Relaxed structures: Zr2Cr2CN3

In Zr2Cr2CN3, the spins of the Cr atoms were started parallel, alternating in sign from one plane of Cr to the next, or absent. Indices refer to the conventional cell of the ordered crystal (Imm2). The atoms, the lattice and the sizes of the moments relaxed in each state.

Zr2Cr2CN3 (Imm2), spins ferromagnetic, relaxed in PBEsol (VASP):
{"group": "Imm2", "cell": {"a": 2.984, "b": 11.324, "c": 4.899}, "sites": [["C", "2a", 0, 0, 0.3548], ["Cr", "4d", 0, 0.1026, 0.0417], ["N", "2b", 0, 0.5, 0.3556], ["N", "4d", 0, 0.2935, 0.5562], ["Zr", "4d", 0, 0.3549, 0.0469]]}

Zr2Cr2CN3 (Imm2), spins alternating (001) planes, relaxed in PBEsol (VASP):
{"group": "Imm2", "cell": {"a": 2.986, "b": 11.315, "c": 4.904}, "sites": [["C", "2a", 0, 0, 0.3549], ["Cr", "4d", 0, 0.1026, 0.0414], ["N", "2b", 0, 0.5, 0.3558], ["N", "4d", 0, 0.2934, 0.5565], ["Zr", "4d", 0, 0.3552, 0.0467]]}

Zr2Cr2CN3 (Imm2), no spin, relaxed in PBEsol (VASP):
{"group": "Imm2", "cell": {"a": 3.003, "b": 11.287, "c": 4.873}, "sites": [["C", "2a", 0, 0, 0.6423], ["Cr", "4d", 0, 0.1018, 0.9584], ["N", "2b", 0, 0.5, 0.6447], ["N", "4d", 0, 0.295, 0.4443], ["Zr", "4d", 0, 0.3539, 0.9539]]}
